Computed properties of SiHfCN (P4/mmm)

This crystal was built from TiHfCN (P4/mmm; itself made from TiN by substitution) by replacing Ti by Si.

Method
Structure relaxed by PBE in the program VASP. Relaxed separately: the machine-learned potential MACE-MPA-0 and PBEsol (Quantum ESPRESSO).

Computing times, on virtual CPUs of a shared server
Method | k-points | One run
PBE (VASP) | 12×12×9 | not given
PBEsol (Quantum ESPRESSO) | 12×12×9 | 63 s on 1 CPU
r2SCAN (VASP) | 12×12×9 | not given
MACE-MPA-0 | n/a | under 1 s on 1 CPU
One run is the wall time to compute the 4-atom cell from scratch, at fixed geometry with those k-points, plus any analysis of its bands, orbitals and charges, which differs between methods.

A machine-learned potential finds that this structure, once disturbed, distorts and gains at least 284 meV per atom. The density of states is a broadened average over interpolated bands, and can be 20% or more from the value at the Fermi level itself. The formation energy's elemental references include diamond-cubic C. The Fermi velocity is from interpolated bands, which at times puts it 10 to 20% too low.

Structure
data_SiHfCN
_symmetry_space_group_name_H-M 'P4/mmm'
_symmetry_Int_Tables_number 123
_cell_length_a 3.23
_cell_length_b 3.23
_cell_length_c 4.339
_cell_angle_alpha 90
_cell_angle_beta 90
_cell_angle_gamma 90
loop_
_atom_site_label
_atom_site_fract_x
_atom_site_fract_y
_atom_site_fract_z
C1 0 0 0.5
N1 0.5 0.5 0
Si1 0 0 0
Hf1 0.5 0.5 0.5

Properties
Property | PBE | MACE-MPA-0 | PBEsol
Formation energy (eV/atom) | −0.235 | −0.330 | −0.341
Volume per atom (Å³) | 11.32 | 11.00 | 11.00
Bulk modulus (GPa) | 195 | 225 | n/a
Density of states at E_F (states/eV per atom) | 0.28 | n/a | 0.27
Shear modulus (GPa) | 111 | 112 | n/a
Debye temperature from elasticity (K) | 532 | 534 | n/a
Highest phonon at Γ (cm⁻¹) | 588 | 569 | n/a
Mean Fermi velocity (10⁵ m/s) | 8.1 | n/a | 8.5

It has no band gap in PBE. In GPAW, PBE gives a formation energy of −0.191 eV/atom.

Stability
At 0 K, PBE finds it unstable, with imaginary vibration at the zone centre (down to 367i cm⁻¹).